Relaxed structures: TaWN2

Films of TaWN2 with (11-20) faces were cut to different thicknesses. Each has the bulk's composition, and bare surfaces. The in-plane lattice was held at the bulk's, and all atoms relaxed.

The (11-20) surface of TaWN2 (P3m1), 6.1 Å film, relaxed in PBEsol (Quantum ESPRESSO) (doubtful: the cells may differ in a second way, such as a distortion that only some of them made, so their differences needn't come from the stated change):
16
Lattice="6.1457 0 0 0 5.2457 0 0 0 17.5393" pbc="T T F"
N 2.851 4.451 6.301
N 6.093 0.741 6.467
Ta 4.112 0.677 6.586
W 1.035 4.461 6.933
N 2.987 1.906 7.626
N 5.782 3.293 8.008
W 0.958 1.767 8.066
Ta 3.838 3.688 8.111
Ta 3.838 1.065 9.428
N 5.782 0.67 9.531
W 0.958 4.39 9.473
N 2.987 4.529 9.913
W 1.035 1.839 10.606
Ta 4.112 3.299 10.953
N 6.093 3.363 11.072
N 2.851 1.828 11.238
